Relaxed structures: CrPt3

One point defect at a time was put into CrPt3: Cr vacancy; Pt-on-Cr antisite; O interstitial. The perfect cell has 32 atoms. Its lattice was held, and the atoms relaxed.

CrPt3 (I4/mmm), spin-polarized, relaxed in PBEsol:
{"group": "I4/mmm", "cell": {"a": 3.845, "c": 7.773}, "sites": [["Cr", "2a", 0, 0, 0], ["Pt", "2b", 0, 0, 0.5], ["Pt", "4d", 0, 0.5, 0.25]]}

A neutral Cr vacancy in CrPt3 (I4/mmm), 32-atom cell, spin-polarized, relaxed in PBEsol:
{"group": "I4/mmm", "cell": {"a": 7.689, "c": 15.545}, "sites": [["Cr", "2b", 0, 0, 0.5], ["Cr", "4c", 0, 0.5, 0], ["Cr", "8f", 0.25, 0.25, 0.25], ["Pt", "4d", 0, 0.5, 0.25], ["Pt", "4e", 0, 0, 0.2489], ["Pt", "8h", 0.2495, 0.2495, 0], ["Pt", "16n", 0, 0.2496, 0.1245], ["Pt", "16n", 0, 0.2503, 0.3748]]}

A neutral Pt-on-Cr antisite in CrPt3 (I4/mmm), 32-atom cell, spin-polarized, relaxed in PBEsol:
{"group": "I4/mmm", "cell": {"a": 7.689, "c": 15.545}, "sites": [["Cr", "2b", 0, 0, 0.5], ["Cr", "4c", 0, 0.5, 0], ["Cr", "8f", 0.25, 0.25, 0.25], ["Pt", "2a", 0, 0, 0], ["Pt", "4d", 0, 0.5, 0.25], ["Pt", "4e", 0, 0, 0.2492], ["Pt", "8h", 0.2445, 0.2445, 0.5], ["Pt", "16n", 0, 0.2492, 0.3738], ["Pt", "16n", 0, 0.2524, 0.1262]]}

A neutral O interstitial in CrPt3 (I4/mmm), 32-atom cell, spin-polarized, relaxed in PBEsol:
{"group": "Immm", "cell": {"a": 7.689, "b": 7.689, "c": 15.545}, "sites": [["Cr", "4e", 0.2496, 0, 0], ["Cr", "4f", 0.2439, 0.5, 0], ["Cr", "8l", 0, 0.2483, 0.2476], ["O", "2b", 0, 0.5, 0.5], ["Pt", "4g", 0, 0.2509, 0], ["Pt", "4h", 0, 0.2171, 0.5], ["Pt", "4i", 0, 0, 0.124], ["Pt", "4i", 0, 0, 0.3676], ["Pt", "4j", 0, 0.5, 0.1247], ["Pt", "4j", 0, 0.5, 0.3609], ["Pt", "8m", 0.2477, 0, 0.2513], ["Pt", "16o", 0.2498, 0.2512, 0.3755]]}
